Computed properties of AuIF6 (R-3)

AuIF6 was derived from AgIF6 (R-3) by replacing Ag by Au.

We optimised the atoms and lattice with plane-wave PBEsol in our DFT code, keeping the symmetry. For comparison we relaxed it with the hybrid HSE06 (VASP) and the hybrid PBE0+SOC (our DFT code).

Computing times, on virtual CPUs of a shared AMD EPYC server
Method | k-points | One run
PBEsol (our DFT code) | 6×6×6 | 29 s on 1 CPU
PBE0+SOC (our DFT code) | 3×3×3 | 2.3 min on 2 CPUs
HSE06 (VASP) | 3×3×3 | not given
One run is the wall time to compute the 8-atom cell from scratch, at fixed geometry with those k-points, plus any analysis of its bands, orbitals and charges, which differs between methods. Semilocal runs correct the energies, forces and stresses of PBE0+SOC (our DFT code) and HSE06 (VASP) for a coarse k-mesh, and a single run's time leaves them out.

A machine-learned potential finds that this structure, once disturbed, distorts and gains at least 66 meV per atom. The relaxed crystal lies within 0.1 Å of the higher symmetry Fm-3m. In a test of crystals so near a higher symmetry, about one in twenty had stopped over 1 meV per atom short of its minimum. The formation energy's elemental references include the I2 molecule. PBE0 is a global hybrid on PBE. The HSE06 k-mesh is coarse, which can put its gap about 0.05 eV off.

The crystal is trigonal (R-3). Its primitive cell in POSCAR format:
AuIF6
1.0
3.1193 1.8009 5.0617
-3.1193 1.8009 5.0617
0 -3.6019 5.0617
F Au I
6 1 1
Direct
0.7284 0.2657 0.2759
0.2716 0.7343 0.7241
0.2657 0.2759 0.7284
0.7343 0.7241 0.2716
0.2759 0.7284 0.2657
0.7241 0.2716 0.7343
0 0 0
0.5 0.5 0.5

Au has 6 F at 2.38 Å; I has 6 F at 2.02 Å.

Property | PBEsol | HSE06 | PBE0+SOC
Band gap (eV) | 0.52 | 2.23 | n/a
Formation energy (eV/atom) | −1.220 | −1.198 | n/a
Volume per atom (Å³) | 21.33 | 22.27 | 22.72
Mean static permittivity | 8.6 | n/a | n/a
Harmonic-mean hole mass (m_e) | 0.51 | 0.64 | n/a
Mean electronic permittivity | 5.23 | n/a | n/a

In PBEsol the gap is indirect; the valence edge is mainly Au d and F p; the conduction edge is mainly Au s and I p. Rev-vdW-DF2 in the program VASP has no result, as it relaxes the parent to another structure. Local-orbital BLYP+D3 in the program SIESTA has no result, as its relaxation didn't settle in 14 steps.

At 0 K, PBEsol finds almost no stiffness against one strain.